Relaxed structures: SnS

In SnS, every Sn atom was replaced by Ge or Pb. Each began in the structure of SnS, and the atoms and the lattice relaxed within its symmetry.

SnS (P21/m), relaxed in rev-vdW-DF2 (Quantum ESPRESSO):
{"group": "P2_1/m", "cell": {"a": 4.157, "b": 4.091, "c": 6.019, "beta": 107.29}, "sites": [["S", "2e", 0.1579, 0.75, 0.7963], ["Sn", "2e", 0.3119, 0.75, 0.2539]]}

GeS (P21/m), relaxed in r2SCAN+rVV10 (VASP):
{"group": "P2_1/m", "cell": {"a": 4.344, "b": 3.634, "c": 5.615, "beta": 111.24}, "sites": [["Ge", "2e", 0.2511, 0.75, 0.2669], ["S", "2e", 0.1451, 0.75, 0.802]]}

GeS (P21/m), relaxed in rev-vdW-DF2 (Quantum ESPRESSO):
{"group": "P2_1/m", "cell": {"a": 4.146, "b": 3.739, "c": 5.614, "beta": 108.93}, "sites": [["Ge", "2e", 0.2648, 0.75, 0.2588], ["S", "2e", 0.152, 0.75, 0.7971]]}

GeS (P21/m), relaxed in LDA (GPAW) (doubtful: it relaxed to a cell whose proportions differ from the given one's by over 8%):
{"group": "P2_1/m", "cell": {"a": 3.935, "b": 3.686, "c": 5.428, "beta": 109.03}, "sites": [["Ge", "2e", 0.2833, 0.75, 0.2643], ["S", "2e", 0.155, 0.75, 0.7932]]}

PbS (P21/m), held on the lattice of SnS, relaxed in r2SCAN+rVV10 (VASP):
{"group": "P2_1/m", "cell": {"a": 4.251, "b": 4.016, "c": 5.978, "beta": 108.2}, "sites": [["Pb", "2e", 0.3388, 0.75, 0.2526], ["S", "2e", 0.1521, 0.75, 0.783]]}

PbS (P21/m), held on the lattice of SnS, relaxed in rev-vdW-DF2 (Quantum ESPRESSO):
{"group": "P2_1/m", "cell": {"a": 4.157, "b": 4.09, "c": 6.018, "beta": 107.28}, "sites": [["Pb", "2e", 0.3438, 0.75, 0.2526], ["S", "2e", 0.1542, 0.75, 0.7805]]}

PbS (P21/m), held on the lattice of SnS, relaxed in LDA (GPAW):
{"group": "P2_1/m", "cell": {"a": 4.028, "b": 3.99, "c": 5.857, "beta": 108.28}, "sites": [["Pb", "2e", 0.3583, 0.75, 0.2579], ["S", "2e", 0.1494, 0.75, 0.7809]]}
